Relaxed structures: Sc6InAlN8

One point defect at a time was put into Sc6InAlN8: N vacancy (next to 2 Al and 4 Sc); Sc vacancy (site 1 of 3); Sc vacancy (site 3 of 3). The perfect cell has 32 atoms. Its lattice was held, and the atoms relaxed.

A neutral N vacancy (next to 2 Al and 4 Sc) in Sc6InAlN8 (Pmmm), 32-atom cell, relaxed in PBE (VASP):
{"group": "Fmm2", "cell": {"a": 6.366, "b": 18.072, "c": 12.679}, "sites": [["Al", "8d", 0.2335, 0, 0.0044], ["In", "8b", 0.25, 0.25, 0.2501], ["N", "4a", 0, 0, 0.1154], ["N", "4a", 0, 0, 0.619], ["N", "4a", 0, 0, 0.8821], ["N", "8c", 0, 0.2488, 0.3805], ["N", "8c", 0, 0.2499, 0.1198], ["N", "16e", 0.2484, 0.1193, 0.2507], ["N", "16e", 0.2485, 0.119, 0.4994], ["Sc", "8b", 0.25, 0.25, 0.0003], ["Sc", "8c", 0, 0.1214, 0.8762], ["Sc", "8c", 0, 0.1228, 0.6222], ["Sc", "8c", 0, 0.123, 0.1248], ["Sc", "8c", 0, 0.125, 0.3772], ["Sc", "8d", 0.2408, 0, 0.7447]]}

A neutral Sc vacancy (site 1 of 3) in Sc6InAlN8 (Pmmm), 32-atom cell, spin-polarized, relaxed in PBE (VASP):
{"group": "Fmmm", "cell": {"a": 6.366, "b": 12.679, "c": 18.072}, "sites": [["Al", "8i", 0, 0, 0.2507], ["In", "8h", 0, 0.2388, 0], ["N", "8i", 0, 0, 0.1402], ["N", "8i", 0, 0, 0.3699], ["N", "16k", 0.25, 0.1195, 0.25], ["N", "16m", 0, 0.2479, 0.1307], ["N", "16o", 0.2327, 0.1255, 0.5], ["Sc", "4b", 0, 0, 0.5], ["Sc", "8c", 0, 0.25, 0.25], ["Sc", "32p", 0.2457, 0.1215, 0.1265]]}

A neutral Sc vacancy (site 3 of 3) in Sc6InAlN8 (Pmmm), 32-atom cell, spin-polarized, relaxed in PBE (VASP):
{"group": "Fmmm", "cell": {"a": 6.366, "b": 12.679, "c": 18.072}, "sites": [["Al", "8h", 0, 0.2451, 0.5], ["In", "8i", 0, 0, 0.2482], ["N", "8i", 0, 0, 0.1179], ["N", "8i", 0, 0, 0.3742], ["N", "16k", 0.25, 0.1307, 0.25], ["N", "16m", 0, 0.2484, 0.3774], ["N", "16o", 0.2371, 0.1435, 0], ["Sc", "4a", 0, 0, 0], ["Sc", "8c", 0, 0.25, 0.25], ["Sc", "32p", 0.2443, 0.1252, 0.3811]]}
